Relaxed structures from a DFT study of Cu on Ti's site in PbTiO3 (P4mm)

They can include metastable forms and reference structures, such as a clean host or a free molecule. Learned potentials proposed many of the starting structures, and made any amorphous part.

A periodic cell (CuO69Pb23Ti22, charge -2, atomic moments summing to 1 μB), relaxed in r2SCAN:
115
Lattice="-11.5269 3.8423 0 0 -11.5269 4.4826 -3.8423 7.6846 8.9651" pbc="T T T"
Pb -11.48 3.89 0.16
O -3.841 -1.93 1.664
O -9.601 -0.002 1.665
O -5.756 -0.004 1.665
O -1.935 -0.006 1.687
O -11.524 1.905 1.693
O -7.675 1.904 1.686
O -3.84 1.913 1.668
O -9.603 3.8 1.71
Ti -9.608 -1.916 2.107
Ti -5.763 -1.921 2.114
Ti -1.915 -1.921 2.128
Ti -9.596 1.931 2.146
Ti -5.755 1.922 2.13
Ti -1.911 1.92 2.146
O -9.604 -5.761 3.797
O -5.771 -5.762 3.868
O -1.93 -5.76 3.884
O -9.603 -1.928 3.864
O -5.762 -1.918 3.871
O -1.933 -1.935 3.884
O -9.599 1.934 3.911
O -5.751 1.907 3.885
O -1.903 1.919 3.912
O -9.605 5.762 4.319
Pb -7.78 3.948 4.542
Pb -11.419 3.952 4.538
Pb -3.845 -7.687 4.59
Pb -7.736 -7.639 4.642
Pb -11.481 -3.892 4.639
Pb -7.737 -3.892 4.638
Pb -3.854 -3.844 4.583
Pb -11.528 0.007 4.583
Pb -7.682 0.008 4.581
Pb -3.823 0 4.58
Pb -3.842 3.85 4.581
O -3.845 -5.758 6.147
O -1.927 -3.836 6.146
O -3.838 -1.916 6.146
O -9.606 -0.009 6.142
O -5.755 0.004 6.142
O -3.853 1.923 6.143
O -5.749 -7.686 6.175
O -1.935 -7.683 6.164
O -11.568 -5.767 6.191
O -7.646 -5.763 6.196
O -9.607 -3.804 6.185
O -5.751 -3.836 6.166
O -11.532 -1.906 6.162
O -7.678 -1.907 6.16
O -11.523 1.91 6.164
O -7.687 1.913 6.154
O -13.456 3.849 6.166
O -9.605 3.81 6.216
O -5.751 3.854 6.162
O -11.561 5.764 6.219
O -7.648 5.77 6.219
O -13.456 7.684 6.157
Ti -9.602 5.77 6.545
Cu -9.608 -5.765 6.583
Ti -5.779 -5.763 6.628
Ti -1.925 -5.761 6.605
Ti -9.602 -1.934 6.618
Ti -5.761 -1.916 6.604
Ti -1.906 -1.906 6.596
Ti -9.603 1.904 6.615
Ti -5.781 1.941 6.591
Ti -13.466 5.769 6.62
Ti -5.742 5.773 6.625
O -9.604 5.764 8.342
O -5.776 -5.761 8.393
O -13.457 -1.912 8.359
O -9.603 -1.937 8.384
O -5.756 -1.904 8.359
O -13.444 1.926 8.357
O -9.599 1.897 8.376
O -5.77 1.927 8.351
O -13.475 5.774 8.381
O -5.738 5.761 8.386
O -13.442 9.607 8.351
Pb -11.435 -3.933 9.026
Pb -7.791 -3.943 9.02
Pb -3.868 -3.846 9.049
Pb -11.523 -0.023 9.048
Pb -3.856 0.011 9.047
Pb -11.502 3.872 9.022
Pb -7.696 3.859 9.038
Pb -11.51 7.686 9.045
Pb -7.687 7.672 9.048
Pb -7.681 -0.014 9.062
Pb -3.839 3.858 9.069
O -3.829 -5.758 10.625
O -5.755 -3.842 10.641
O -11.519 -1.911 10.64
O -7.69 -1.91 10.648
O -3.851 -1.914 10.599
O -13.448 -0.002 10.596
O -9.606 0.008 10.63
O -5.766 0.003 10.629
O -11.52 1.927 10.594
O -7.687 1.925 10.63
O -3.85 1.924 10.633
O -9.607 3.843 10.619
O -5.771 3.839 10.633
O -13.445 3.854 10.593
O -11.524 5.766 10.621
O -9.606 -3.806 10.701
Ti -13.447 1.926 11.012
Ti -13.43 -1.927 11.075
Ti -9.606 -1.902 11.116
Ti -5.777 -1.933 11.079
Ti -9.61 1.923 11.075
Ti -5.768 1.921 11.093
O -5.763 -1.928 12.837
O -9.604 -1.903 12.875

A periodic cell (CuO69Pb23Ti22, atomic moments summing to 2.8 μB), relaxed in r2SCAN:
115
Lattice="-11.5269 3.8423 0 0 -11.5269 4.4826 -3.8423 7.6846 8.9651" pbc="T T T"
Pb -11.49 3.876 0.142
O -3.837 -1.929 1.68
O -9.604 -0.001 1.689
O -5.755 -0.003 1.68
O -1.925 -0.004 1.695
O -11.523 1.912 1.694
O -7.679 1.912 1.696
O -3.834 1.916 1.687
O -9.601 3.819 1.684
Ti -9.604 -1.919 2.14
Ti -5.76 -1.921 2.131
Ti -1.915 -1.92 2.143
Ti -5.756 1.92 2.147
Ti -9.603 1.932 2.152
Ti -1.906 1.919 2.157
O -9.612 -5.773 3.847
O -5.765 -5.767 3.9
O -1.922 -5.762 3.902
O -9.609 -1.934 3.898
O -5.749 -1.92 3.889
O -1.931 -1.932 3.899
O -5.751 1.91 3.902
O -1.903 1.917 3.917
O -9.601 1.953 3.913
O -9.581 5.719 4
Pb -7.762 3.922 4.547
Pb -7.716 -7.653 4.63
Pb -3.841 -7.691 4.601
Pb -11.49 -3.883 4.634
Pb -7.716 -3.878 4.625
Pb -3.843 -3.844 4.597
Pb -11.529 -0.002 4.602
Pb -7.675 0.006 4.598
Pb -3.833 -0.007 4.595
Pb -3.854 3.845 4.59
Pb -11.455 3.906 4.558
O -5.755 0.005 6.148
O -13.436 7.684 6.139
O -5.753 -7.69 6.173
O -1.922 -7.688 6.168
O -11.542 -5.77 6.177
O -7.665 -5.767 6.168
O -3.84 -5.763 6.168
O -9.602 -3.826 6.175
O -5.755 -3.839 6.165
O -1.917 -3.838 6.158
O -11.524 -1.912 6.161
O -7.678 -1.911 6.17
O -3.835 -1.916 6.157
O -9.605 0 6.158
O -11.52 1.929 6.168
O -7.686 1.915 6.164
O -3.842 1.933 6.155
O -13.447 3.849 6.166
O -9.602 3.848 6.181
O -5.758 3.853 6.161
O -11.52 5.764 6.184
O -7.687 5.769 6.186
Cu -9.604 -5.769 6.568
Ti -5.771 -5.765 6.624
Ti -1.917 -5.767 6.615
Ti -9.599 -1.933 6.623
Ti -5.759 -1.919 6.611
Ti -1.907 -1.91 6.61
Ti -9.6 1.914 6.617
Ti -5.775 1.939 6.598
Ti -13.452 5.764 6.607
Ti -9.607 5.767 6.647
Ti -5.76 5.765 6.622
O -5.787 -5.764 8.384
O -13.433 -1.927 8.372
O -9.605 -1.933 8.384
O -5.753 -1.913 8.369
O -13.446 1.923 8.371
O -9.597 1.907 8.378
O -5.775 1.926 8.36
O -13.46 5.773 8.368
O -9.606 5.766 8.405
O -5.758 5.753 8.38
O -13.437 9.595 8.357
Pb -7.747 -3.904 9.038
Pb -11.487 -3.876 9.059
Pb -3.856 -3.84 9.065
Pb -11.518 -0.01 9.064
Pb -7.676 -0.003 9.071
Pb -3.847 0.012 9.064
Pb -11.522 3.848 9.07
Pb -7.672 3.838 9.079
Pb -3.839 3.85 9.075
Pb -11.53 7.699 9.081
Pb -7.671 7.694 9.08
O -3.837 -5.765 10.64
O -5.763 -3.849 10.63
O -11.518 -1.927 10.628
O -7.686 -1.925 10.645
O -3.845 -1.926 10.616
O -13.444 -0.005 10.616
O -9.604 -0.001 10.646
O -5.761 -0.002 10.638
O -11.523 1.922 10.635
O -3.843 1.921 10.646
O -13.449 3.844 10.625
O -9.604 3.836 10.645
O -5.763 3.835 10.646
O -9.603 -3.846 10.654
O -7.683 1.916 10.653
O -11.527 5.763 10.652
Ti -13.44 -1.926 11.078
Ti -9.601 -1.916 11.101
Ti -5.77 -1.933 11.084
Ti -13.448 1.92 11.056
Ti -9.607 1.92 11.105
Ti -5.76 1.917 11.111
O -5.76 -1.938 12.842
O -9.604 -1.928 12.858

A periodic cell (CuO69Pb23Ti22, charge -3), relaxed in r2SCAN:
115
Lattice="-11.5269 3.8423 0 0 -11.5269 4.4826 -3.8423 7.6846 8.9651" pbc="T T T"
Pb -11.483 3.907 0.171
O -9.602 -0.034 1.641
O -9.606 3.686 1.57
O -3.852 -1.967 1.678
O -5.751 -0.031 1.671
O -1.967 -0.044 1.714
O -11.541 1.868 1.71
O -7.668 1.871 1.709
O -3.851 1.882 1.67
Ti -9.611 -1.938 2.119
Ti -5.769 -1.94 2.14
Ti -1.921 -1.941 2.144
Ti -9.598 1.867 2.142
Ti -5.757 1.907 2.138
Ti -1.926 1.897 2.178
Cu -9.59 5.153 2.752
O -9.604 -5.765 3.817
O -5.737 -5.773 3.882
O -1.94 -5.758 3.905
O -9.606 -1.888 3.869
O -5.758 -1.922 3.894
O -1.928 -1.942 3.905
O -9.605 1.881 3.913
O -5.753 1.895 3.901
O -1.905 1.884 3.958
O -9.604 5.997 4.402
Pb -3.829 -7.703 4.614
Pb -3.875 -3.859 4.607
Pb -11.539 -0.035 4.604
Pb -7.687 -0.037 4.592
Pb -3.835 -0.013 4.589
Pb -3.827 3.837 4.602
Pb -11.505 3.856 4.587
Pb -7.694 3.854 4.589
Pb -7.731 -7.618 4.654
Pb -11.418 -3.973 4.749
Pb -7.806 -3.97 4.747
O -9.609 0.008 6.148
O -5.717 -7.712 6.214
O -1.956 -7.688 6.235
O -11.654 -5.811 6.175
O -7.565 -5.8 6.181
O -3.837 -5.758 6.155
O -5.739 -3.835 6.229
O -1.949 -3.84 6.169
O -9.611 -3.699 6.192
O -11.55 -1.875 6.227
O -7.673 -1.872 6.225
O -3.843 -1.916 6.166
O -5.743 -0.003 6.155
O -11.537 1.905 6.182
O -7.68 1.9 6.17
O -3.849 1.906 6.16
O -13.463 3.826 6.186
O -9.603 3.809 6.163
O -5.745 3.828 6.182
O -11.561 5.743 6.231
O -7.648 5.744 6.236
O -13.465 7.668 6.175
Ti -9.601 5.765 6.548
Ti -1.932 -5.771 6.642
Ti -5.766 -1.923 6.638
Ti -1.927 -1.93 6.629
Ti -9.608 1.904 6.612
Ti -5.767 1.911 6.614
Ti -13.457 5.757 6.624
Ti -5.749 5.762 6.639
Ti -5.764 -5.78 6.665
Ti -9.612 -1.918 6.673
O -5.781 -5.785 8.445
O -13.489 -1.9 8.399
O -5.74 -1.887 8.395
O -13.46 1.904 8.391
O -9.603 1.91 8.372
O -5.763 1.9 8.372
O -9.613 5.716 8.351
O -5.753 5.73 8.4
O -13.467 5.757 8.386
O -13.445 9.547 8.357
O -9.609 -1.947 8.456
Pb -11.417 -3.942 9.01
Pb -7.793 -3.94 9.015
Pb -11.502 3.86 9.04
Pb -11.493 7.673 9.041
Pb -3.877 -3.862 9.081
Pb -11.527 -0.04 9.079
Pb -7.684 -0.028 9.085
Pb -3.861 -0.004 9.069
Pb -7.695 3.847 9.055
Pb -3.851 3.848 9.066
Pb -7.683 7.66 9.064
O -3.836 -5.775 10.644
O -3.852 -1.917 10.627
O -13.458 -0.011 10.625
O -9.607 0.008 10.642
O -5.767 -0.002 10.645
O -11.524 1.912 10.617
O -7.688 1.911 10.64
O -3.851 1.916 10.647
O -13.448 3.839 10.611
O -9.613 3.828 10.629
O -5.777 3.817 10.645
O -11.525 5.752 10.627
O -5.751 -3.851 10.681
O -11.522 -1.906 10.671
O -7.689 -1.899 10.668
O -9.605 -3.801 10.799
Ti -13.449 1.913 11.031
Ti -13.429 -1.949 11.088
Ti -9.606 -1.911 11.14
Ti -5.784 -1.94 11.098
Ti -9.608 1.915 11.096
Ti -5.768 1.908 11.117
O -9.594 -1.894 12.902
O -5.8 -1.935 12.851

A periodic cell (CuO69Pb23Ti22, charge -3), relaxed in r2SCAN:
115
Lattice="-11.5269 3.8423 0 0 -11.5269 4.4826 -3.8423 7.6846 8.9651" pbc="T T T"
Pb -11.461 3.902 0.18
O -9.608 3.716 1.649
O -3.844 -1.954 1.672
O -9.599 -0.026 1.651
O -5.747 -0.02 1.672
O -1.951 -0.032 1.706
O -11.536 1.869 1.71
O -7.664 1.877 1.706
O -3.848 1.894 1.669
Ti -9.606 -1.925 2.114
Ti -5.763 -1.931 2.128
Ti -1.915 -1.931 2.141
Ti -9.596 1.906 2.149
Ti -5.755 1.916 2.139
Ti -1.917 1.907 2.158
O -9.601 -5.764 3.809
O -5.738 -5.766 3.875
O -1.937 -5.755 3.898
O -9.603 -1.897 3.867
O -5.752 -1.916 3.883
O -1.925 -1.932 3.9
O -9.601 1.939 3.927
O -5.749 1.903 3.899
O -1.887 1.904 3.938
O -9.581 5.85 4.434
Pb -3.838 -7.693 4.609
Pb -3.865 -3.849 4.598
Pb -11.529 -0.01 4.595
Pb -7.682 -0.014 4.585
Pb -3.823 -0.005 4.583
Pb -3.834 3.843 4.59
Pb -11.452 3.909 4.571
Pb -7.749 3.913 4.572
Pb -7.754 -7.609 4.684
Pb -11.436 -3.939 4.702
Pb -7.784 -3.946 4.713
O -9.604 0.005 6.138
O -5.747 0.005 6.145
O -3.848 1.917 6.148
O -5.72 -7.699 6.211
O -1.948 -7.68 6.205
O -11.631 -5.787 6.157
O -7.576 -5.775 6.185
O -3.832 -5.751 6.151
O -5.731 -3.827 6.207
O -1.937 -3.832 6.159
O -9.611 -3.735 6.183
O -11.541 -1.879 6.195
O -7.67 -1.881 6.199
O -3.835 -1.904 6.157
O -11.527 1.912 6.171
O -7.681 1.911 6.158
O -13.451 3.841 6.171
O -9.601 3.807 6.223
O -5.748 3.842 6.165
O -13.456 7.676 6.161
O -11.561 5.759 6.252
O -7.638 5.761 6.263
Ti -1.922 -5.765 6.622
Ti -9.606 -1.928 6.647
Ti -5.762 -1.917 6.622
Ti -1.913 -1.916 6.614
Ti -9.603 1.903 6.615
Ti -5.773 1.927 6.596
Ti -13.46 5.763 6.625
Ti -9.598 5.768 6.555
Ti -5.739 5.765 6.638
Ti -5.766 -5.768 6.656
Cu -9.666 -5.936 6.982
O -5.781 -5.765 8.436
O -13.464 -1.908 8.381
O -9.606 -1.947 8.427
O -5.746 -1.894 8.38
O -13.45 1.917 8.375
O -9.598 1.891 8.378
O -5.765 1.912 8.355
O -9.604 5.739 8.368
O -5.733 5.738 8.399
O -13.477 5.762 8.387
O -13.444 9.565 8.351
Pb -11.423 -3.94 9.038
Pb -7.788 -3.945 9.037
Pb -11.494 3.868 9.032
Pb -7.693 3.854 9.048
Pb -3.872 -3.855 9.068
Pb -11.52 -0.035 9.063
Pb -7.682 -0.026 9.073
Pb -3.857 0.005 9.062
Pb -3.842 3.853 9.071
Pb -11.498 7.683 9.05
Pb -7.683 7.664 9.06
O -3.827 -5.768 10.631
O -3.848 -1.914 10.615
O -13.45 -0.006 10.612
O -9.604 0.007 10.637
O -5.765 0 10.638
O -11.519 1.917 10.608
O -7.686 1.912 10.634
O -3.851 1.917 10.643
O -13.445 3.845 10.603
O -9.606 3.833 10.623
O -5.777 3.824 10.643
O -11.521 5.756 10.625
O -5.747 -3.846 10.664
O -11.517 -1.909 10.656
O -7.686 -1.902 10.661
O -9.601 -3.797 10.772
Ti -13.443 1.921 11.022
Ti -13.426 -1.938 11.08
Ti -9.603 -1.904 11.137
Ti -5.778 -1.936 11.093
Ti -9.606 1.918 11.088
Ti -5.769 1.914 11.11
O -5.789 -1.931 12.846
O -9.594 -1.895 12.897

A periodic cell (CuO36Pb12Ti11, charge -3), relaxed in r2SCAN:
60
Lattice="7.6846 -3.8423 4.4826 3.8423 7.6846 -4.4826 -3.8423 7.6846 4.4826" pbc="T T T"
Pb 3.869 7.712 -4.392
O 3.819 5.725 -2.861
Ti 5.761 5.734 -2.372
O 1.942 1.941 -0.7
O 1.931 5.794 -0.658
O 5.745 5.777 -0.6
O 1.945 9.567 -0.613
Pb -0.008 11.55 0.033
Pb 7.669 3.836 0.065
Pb 0.006 7.644 0.085
Pb 3.849 7.663 0.087
Pb 7.623 7.748 0.066
Pb 3.932 11.459 0.054
Pb 0.105 3.74 0.2
Pb 3.714 3.722 0.246
O 1.882 -0.132 1.572
O -0.108 1.877 1.6
O 7.686 1.905 1.624
O 9.56 3.821 1.622
O 7.666 5.77 1.637
O -0.003 9.607 1.604
O 1.91 11.508 1.631
O 5.797 0.001 1.69
O 3.966 1.906 1.689
O 5.8 3.847 1.715
O 1.903 3.978 1.69
O 0.003 5.806 1.691
O 3.851 5.789 1.741
O 1.906 7.694 1.655
O 5.768 7.659 1.695
O 3.804 9.594 1.699
Ti 5.758 9.61 2.046
Ti 9.605 1.916 2.069
Ti 5.768 5.75 2.142
Ti 9.598 5.763 2.093
Ti 1.896 9.613 2.104
Ti 5.762 1.912 2.173
Ti 1.914 5.767 2.19
Cu 1.626 1.513 2.645
O 5.739 -1.878 3.906
O -1.893 5.739 3.887
O 5.808 5.775 3.905
O 1.92 9.618 3.861
O 5.727 9.57 3.855
O 5.748 1.923 3.951
O 1.91 5.728 3.967
O 2.004 2.068 4.404
Pb 3.733 3.735 4.51
Pb 3.823 7.707 4.554
Pb -0.095 7.776 4.676
O 5.775 3.841 6.143
O 3.838 5.766 6.143
O 5.75 7.681 6.081
O 5.76 0.01 6.179
O 0.005 5.752 6.192
O 3.879 1.925 6.251
O 1.917 3.885 6.278
Ti 5.743 5.748 6.506
Ti 5.782 1.915 6.612
Ti 1.915 5.788 6.627

A periodic cell (CuO69Pb23Ti22, charge -3), relaxed in r2SCAN:
115
Lattice="-11.5269 3.8423 0 0 -11.5269 4.4826 -3.8423 7.6846 8.9651" pbc="T T T"
Pb -11.488 3.88 0.148
O -9.604 -0.034 1.645
O -9.631 3.697 1.608
O -3.854 -1.96 1.671
O -5.755 -0.026 1.669
O -1.959 -0.043 1.696
O -11.547 1.857 1.701
O -7.674 1.877 1.712
O -3.853 1.882 1.667
Ti -9.612 -1.933 2.118
Ti -5.772 -1.937 2.134
Ti -1.924 -1.94 2.134
Ti -9.607 1.885 2.144
Ti -5.763 1.912 2.14
Ti -1.929 1.897 2.155
O -9.604 -5.765 3.813
O -5.737 -5.771 3.878
O -1.944 -5.758 3.902
O -9.612 -1.893 3.869
O -5.759 -1.92 3.888
O -1.927 -1.936 3.896
O -9.62 1.911 3.919
O -5.751 1.892 3.9
O -1.906 1.883 3.933
O -9.532 5.923 4.439
Pb -3.843 -7.698 4.61
Pb -3.877 -3.859 4.604
Pb -11.538 -0.029 4.601
Pb -7.693 -0.026 4.589
Pb -3.841 -0.011 4.581
Pb -3.842 3.834 4.593
Pb -11.513 3.85 4.594
Pb -7.754 3.912 4.57
Pb -7.763 -7.598 4.689
Pb -11.427 -3.958 4.718
Pb -7.805 -3.967 4.744
O -11.64 -5.811 6.143
O -9.611 0.004 6.144
O -5.752 -0.001 6.147
O -5.716 -7.706 6.221
O -1.95 -7.69 6.215
O -7.561 -5.789 6.188
O -3.836 -5.759 6.157
O -5.733 -3.832 6.224
O -1.952 -3.84 6.169
O -9.622 -3.717 6.189
O -11.55 -1.876 6.212
O -7.677 -1.88 6.218
O -3.844 -1.909 6.161
O -11.541 1.902 6.184
O -7.689 1.906 6.159
O -3.852 1.911 6.153
O -13.463 3.829 6.182
O -9.613 3.805 6.194
O -5.753 3.833 6.168
O -11.564 5.747 6.226
O -13.458 7.667 6.159
O -7.643 5.753 6.276
Ti -1.929 -5.775 6.634
Ti -5.769 -1.921 6.631
Ti -1.931 -1.931 6.629
Ti -9.607 1.901 6.614
Ti -5.781 1.92 6.599
Ti -13.464 5.756 6.622
Ti -9.606 5.766 6.552
Ti -5.75 5.757 6.641
Ti -5.766 -5.775 6.669
Ti -9.615 -1.926 6.664
Cu -9.842 -6.179 7.155
O -13.473 -1.916 8.393
O -9.614 -1.95 8.445
O -5.741 -1.887 8.389
O -13.465 1.906 8.39
O -9.602 1.898 8.376
O -5.774 1.904 8.357
O -9.622 5.725 8.362
O -5.738 5.725 8.404
O -13.47 5.758 8.383
O -13.454 9.551 8.351
O -5.789 -5.773 8.45
Pb -11.43 -3.93 9.046
Pb -7.791 -3.942 9.02
Pb -7.7 3.849 9.048
Pb -11.501 3.865 9.038
Pb -11.501 7.681 9.049
Pb -3.881 -3.861 9.079
Pb -11.526 -0.036 9.073
Pb -7.686 -0.029 9.08
Pb -3.865 -0.003 9.066
Pb -3.851 3.842 9.065
Pb -7.695 7.658 9.057
O -3.834 -5.778 10.636
O -3.853 -1.916 10.623
O -13.458 -0.012 10.62
O -9.612 0.007 10.64
O -5.769 -0.003 10.642
O -11.525 1.913 10.613
O -7.692 1.907 10.635
O -3.856 1.914 10.645
O -13.451 3.841 10.608
O -9.613 3.829 10.626
O -5.785 3.816 10.642
O -11.528 5.752 10.628
O -5.747 -3.851 10.68
O -11.524 -1.914 10.658
O -7.691 -1.9 10.672
O -9.61 -3.798 10.793
Ti -13.449 1.916 11.026
Ti -13.434 -1.946 11.081
Ti -9.607 -1.906 11.142
Ti -5.785 -1.94 11.099
Ti -9.611 1.915 11.092
Ti -5.773 1.909 11.115
O -9.6 -1.893 12.902
O -5.796 -1.934 12.852

A periodic cell (CuO36Pb12Ti11, charge +1, net moment 2 μB), relaxed in HSE06:
60
Lattice="7.6846 -3.8423 4.4826 3.8423 7.6846 -4.4826 -3.8423 7.6846 4.4826" pbc="T T T"
O 3.861 5.766 -2.973
Ti 5.722 5.837 -2.356
O 1.954 1.918 -0.693
O 2.328 6.153 -0.704
O 2.16 9.393 -0.671
O 5.494 6.021 -0.638
O 5.23 9.076 -0.567
Pb 0.064 0.057 -0.015
Pb 0.012 3.795 0.15
Pb 0.053 7.671 0.103
Pb 7.63 7.681 0.123
Pb 3.836 11.484 0.13
Pb 0.017 11.553 0.114
Pb 3.787 3.78 0.225
Pb 7.664 3.819 0.169
Pb 3.845 7.644 0.337
O -0.012 1.912 1.527
O 9.615 3.863 1.519
O 1.891 -0.027 1.55
O 2.025 7.69 1.603
O 0.038 9.554 1.64
O 5.793 0.015 1.714
O 7.719 1.972 1.744
O 5.729 3.855 1.724
O 0.044 5.818 1.673
O 3.843 5.817 1.662
O 7.676 5.773 1.721
O 5.696 7.672 1.706
O 3.84 9.569 1.689
O 1.918 11.53 1.698
O 3.839 1.884 1.78
O 1.921 3.856 1.785
Cu 1.852 1.84 2.078
Ti 9.7 2.011 2.068
Ti 9.674 5.73 2.096
Ti 5.736 1.908 2.213
Ti 1.898 5.713 2.212
Ti 5.793 5.733 2.198
Ti 5.771 9.625 2.188
Ti 1.902 9.651 2.16
O -1.887 5.746 3.813
O 5.783 -1.867 3.857
O 5.758 1.899 3.928
O 5.751 5.742 3.917
O 1.908 5.785 3.925
O 1.904 9.612 3.878
O 5.753 9.602 3.904
Pb 3.869 3.872 4.647
Pb -0.02 7.734 4.645
Pb 3.837 7.723 4.667
O 5.736 3.834 6.121
O 3.845 5.752 6.145
O 5.808 -0.012 6.172
O 3.809 1.879 6.165
O 1.9 3.821 6.179
O -0.026 5.779 6.245
O 5.813 7.724 6.187
Ti 5.783 1.911 6.584
Ti 1.891 5.788 6.625
Ti 5.78 5.78 6.562

A periodic cell (CuO36Pb12Ti11, net moment 3 μB), relaxed in HSE06:
60
Lattice="7.6846 -3.8423 4.4826 3.8423 7.6846 -4.4826 -3.8423 7.6846 4.4826" pbc="T T T"
Pb 3.856 7.716 -4.303
O 3.841 5.764 -2.79
Ti 5.771 5.786 -2.344
O 1.929 1.927 -0.655
O 1.923 5.767 -0.624
O 5.819 5.831 -0.624
O 1.921 9.62 -0.627
Pb 7.662 3.86 0.148
Pb 0.012 7.675 0.133
Pb 3.858 7.685 0.123
Pb 0.005 11.538 0.139
Pb 3.846 11.542 0.15
Pb 0.035 3.816 0.157
Pb 3.811 3.814 0.159
Pb 7.609 7.749 0.237
O 1.933 -0.032 1.613
O 3.882 1.915 1.616
O 7.668 5.818 1.64
O 5.76 -0.006 1.673
O -0.016 1.924 1.69
O 7.669 1.911 1.698
O 1.942 3.851 1.682
O 5.773 3.853 1.713
O 9.57 3.855 1.691
O -0.004 5.753 1.677
O 3.852 5.785 1.688
O 1.915 7.68 1.668
O 5.76 7.701 1.718
O 0.002 9.604 1.661
O 3.855 9.597 1.671
O 1.938 11.53 1.657
Cu 1.958 1.894 2.006
Ti 9.595 1.922 2.138
Ti 1.929 5.746 2.149
Ti 9.621 5.768 2.137
Ti 1.92 9.6 2.123
Ti 5.745 1.911 2.163
Ti 5.744 5.754 2.164
Ti 5.743 9.627 2.203
O -1.896 5.739 3.849
O 1.94 9.611 3.837
O 5.716 -1.885 3.861
O 2.144 1.692 3.898
O 5.701 1.893 3.884
O 1.932 5.748 3.866
O 5.762 5.759 3.882
O 5.733 9.624 3.918
Pb 3.824 3.831 4.607
Pb -0.011 7.706 4.601
Pb 3.825 7.695 4.623
O 5.707 0.011 6.111
O 5.756 3.836 6.148
O 0.004 5.734 6.121
O 3.822 1.92 6.201
O 1.914 3.83 6.175
O 3.829 5.755 6.165
O 5.755 7.688 6.155
Ti 5.777 1.93 6.616
Ti 1.911 5.781 6.627
Ti 5.753 5.766 6.592

A periodic cell (CuO36Pb12Ti11, charge -1, net moment 2 μB), relaxed in HSE06:
60
Lattice="7.6846 -3.8423 4.4826 3.8423 7.6846 -4.4826 -3.8423 7.6846 4.4826" pbc="T T T"
Pb 3.876 7.723 -4.3
O 3.84 5.747 -2.794
Ti 5.777 5.754 -2.333
O 1.923 1.915 -0.685
O 1.918 5.739 -0.632
O 5.775 5.774 -0.611
O 1.939 9.613 -0.619
Pb 0.015 7.675 0.132
Pb 7.626 7.746 0.089
Pb 3.907 7.755 0.094
Pb 0.015 11.538 0.132
Pb 3.895 11.477 0.098
Pb 0.033 3.803 0.185
Pb 3.799 3.808 0.198
Pb 7.684 3.852 0.154
O 1.917 -0.031 1.693
O 5.771 -0.004 1.691
O -0.026 1.916 1.692
O 3.865 1.916 1.7
O 7.68 1.913 1.67
O 5.776 3.845 1.698
O 9.592 3.838 1.69
O 1.917 3.866 1.695
O 0.002 5.775 1.679
O 3.853 5.77 1.695
O 7.681 5.766 1.678
O 1.917 7.688 1.672
O 5.768 7.689 1.683
O 0.001 9.606 1.65
O 3.844 9.604 1.685
O 1.919 11.522 1.675
Cu 1.918 1.918 2.081
Ti 9.604 1.916 2.134
Ti 1.936 5.771 2.147
Ti 5.765 5.763 2.148
Ti 9.602 5.778 2.142
Ti 1.915 9.604 2.128
Ti 5.763 9.611 2.146
Ti 5.754 1.919 2.152
O 1.916 9.607 3.848
O 5.779 -1.934 3.859
O 5.758 1.921 3.873
O -1.913 5.78 3.85
O 1.924 5.757 3.867
O 5.777 5.776 3.867
O 5.764 9.607 3.862
O 1.919 1.901 3.988
Pb 3.775 3.78 4.561
Pb 3.821 7.686 4.614
Pb -0.044 7.716 4.67
O 5.764 3.836 6.127
O 3.831 5.758 6.133
O 5.757 7.685 6.127
O 5.757 0.011 6.178
O 3.838 1.924 6.161
O 1.921 3.839 6.158
O 0.007 5.751 6.175
Ti 5.769 1.924 6.613
Ti 5.748 5.748 6.565
Ti 1.921 5.765 6.624

A periodic cell (CuO36Pb12Ti11, charge -2, net moment 1 μB), relaxed in HSE06:
60
Lattice="7.6846 -3.8423 4.4826 3.8423 7.6846 -4.4826 -3.8423 7.6846 4.4826" pbc="T T T"
Pb 3.883 7.727 -4.307
O 3.838 5.742 -2.824
Ti 5.782 5.759 -2.342
O 1.928 1.922 -0.725
O 1.913 5.725 -0.662
O 5.771 5.78 -0.616
O 1.953 9.605 -0.624
Pb 7.699 3.85 0.125
Pb 0.023 7.664 0.125
Pb 3.959 7.798 0.083
Pb 7.582 7.782 0.091
Pb 3.934 11.437 0.092
Pb 0.011 11.562 0.101
Pb 0.044 3.793 0.192
Pb 3.786 3.809 0.2
O 7.684 1.913 1.641
O -0.004 9.606 1.613
O 1.914 -0.055 1.691
O 5.777 0.003 1.674
O -0.053 1.914 1.683
O 3.886 1.921 1.709
O 5.782 3.838 1.687
O 9.586 3.833 1.666
O 1.916 3.895 1.696
O 0.008 5.777 1.668
O 3.856 5.763 1.706
O 7.678 5.751 1.68
O 1.908 7.693 1.671
O 5.768 7.652 1.733
O 3.807 9.602 1.726
O 1.91 11.52 1.665
Cu 1.913 1.919 2.113
Ti 5.747 1.918 2.145
Ti 9.606 1.912 2.107
Ti 1.943 5.771 2.147
Ti 9.608 5.784 2.131
Ti 1.896 9.611 2.132
Ti 5.765 9.614 2.074
Ti 5.77 5.747 2.166
O 5.751 9.602 3.824
O 5.786 -1.91 3.866
O 5.756 1.917 3.869
O 5.781 5.748 3.887
O -1.89 5.786 3.861
O 1.921 5.75 3.871
O 1.883 9.609 3.855
O 1.915 1.903 4.302
Pb 3.722 3.725 4.55
Pb 3.835 7.707 4.578
Pb -0.063 7.724 4.679
O 5.774 3.831 6.117
O 3.83 5.767 6.119
O 5.758 7.686 6.082
O 5.76 0.015 6.187
O 3.87 1.923 6.208
O 1.921 3.87 6.202
O 0.013 5.754 6.184
Ti 5.74 5.742 6.526
Ti 5.784 1.925 6.623
Ti 1.926 5.782 6.629
